Relaxed structures: Ti2HfCN2

In Ti2HfCN2, every Hf atom was replaced by V or Mo. Each began in the structure of Ti2HfCN2, and the atoms and the lattice relaxed within its symmetry.

Ti2MoCN2 (Imm2), held on the lattice of Ti2HfCN2, relaxed in PBEsol (Quantum ESPRESSO):
{"group": "Imm2", "cell": {"a": 3.08, "b": 4.336, "c": 9.247}, "sites": [["C", "2b", 0, 0.5, 0.3289], ["Mo", "2a", 0, 0, 0.9861], ["N", "2b", 0, 0.5, 0.0013], ["N", "2b", 0, 0.5, 0.6736], ["Ti", "2a", 0, 0, 0.337], ["Ti", "2a", 0, 0, 0.6731]]}
